Relaxed structures: GeSb2Se2Te2

Sheets with different numbers of (0001) layers were taken from layered GeSb2Se2Te2, stacked as in the bulk. Indices refer to the conventional cell of the ordered crystal (R3m). Each sheet stands free in vacuum, and its atoms and in-plane lattice relaxed.

GeSb2Se2Te2 (R3m), relaxed in rVV10:
{"group": "R3m", "cell": {"a": 4.227, "c": 40.333}, "sites": [["Ge", "3a", 0, 0, 0.569], ["Sb", "3a", 0, 0, 0.4305], ["Sb", "3a", 0, 0, 0.9926], ["Se", "3a", 0, 0, 0.2871], ["Se", "3a", 0, 0, 0.8713], ["Te", "3a", 0, 0, 0.1408], ["Te", "3a", 0, 0, 0.7087]]}

A sheet of GeSb2Se2Te2 (R3m), 1 layer, relaxed in rVV10:
7
Lattice="4.1758 0 0 -2.0879 3.6164 0 0 0 23.874" pbc="T T F"
Te 0 0 6.443
Sb 0 2.411 8.25
Te 2.088 1.205 10.37
Sb 0 0 12.477
Se 0 2.411 14.02
Ge 2.088 1.205 16.245
Se 0 0 17.464

A sheet of GeSb2Se2Te2 (R3m), 2 layers, relaxed in rVV10:
14
Lattice="4.1985 0 0 -2.0993 3.636 0 0 0 37.3222" pbc="T T F"
Te 0 0 6.37
Sb 0 2.424 8.151
Te 2.099 1.212 10.285
Sb 0 0 12.356
Se 0 2.424 13.901
Ge 2.099 1.212 16.054
Se 0 0 17.293
Te 0 2.424 20.035
Sb 2.099 1.212 21.829
Te 0 0 23.971
Sb 0 2.424 26.044
Se 2.099 1.212 27.582
Ge 0 0 29.794
Se 0 2.424 31.011
